Crystal record: HfCrAlC (P63mc)

This crystal was built from TiCrAlC (P63mc; itself made from Ti2AlC by substitution) by replacing Ti by Hf.

We optimised the atoms and lattice with plane-wave PBE in VASP, keeping the symmetry. For comparison we relaxed it with the machine-learned potential PET-OMat-S.

Computing times, on virtual CPUs of a shared server
Method | k-points | One run
PBE (VASP) | 16×16×3 | 3.9 min on 2 CPUs
PET-OMat-S | n/a | under 1 s on 1 CPU
One run is the wall time to compute the 8-atom cell from scratch, at fixed geometry with those k-points, plus any analysis of its bands, orbitals and charges, which differs between methods.

The density of states is a broadened average over interpolated bands, and can be 20% or more from the value at the Fermi level itself. The formation energy's elemental references include diamond-cubic C. The spins were started parallel, and another order may lie lower.

data_HfCrAlC
_symmetry_space_group_name_H-M 'P63mc'
_symmetry_Int_Tables_number 186
_cell_length_a 3.069
_cell_length_b 3.069
_cell_length_c 13.576
_cell_angle_alpha 90
_cell_angle_beta 90
_cell_angle_gamma 120
loop_
_atom_site_label
_atom_site_fract_x
_atom_site_fract_y
_atom_site_fract_z
C1 0 0 0.0151
Al1 0.3333 0.6667 0.2356
Hf1 0.6667 0.3333 0.4136
Cr1 0.6667 0.3333 0.0856

Property | PBE | PET-OMat-S
Formation energy (eV/atom) | −0.384 | −0.396
Spin moment per atom (μB) | 0.21 | n/a
Volume per atom (Å³) | 13.84 | 13.89
Bulk modulus (GPa) | n/a | 142
Density of states at E_F (states/eV per atom) | 0.48 | n/a

It has no band gap in PBE, and the states at the Fermi level are mainly Cr d. Local-orbital LDA in the program SIESTA disagrees on the spin moment per atom, giving 0.00 μB.

At 0 K, PET-OMat-S finds no imaginary vibration in a supercell of 32 atoms.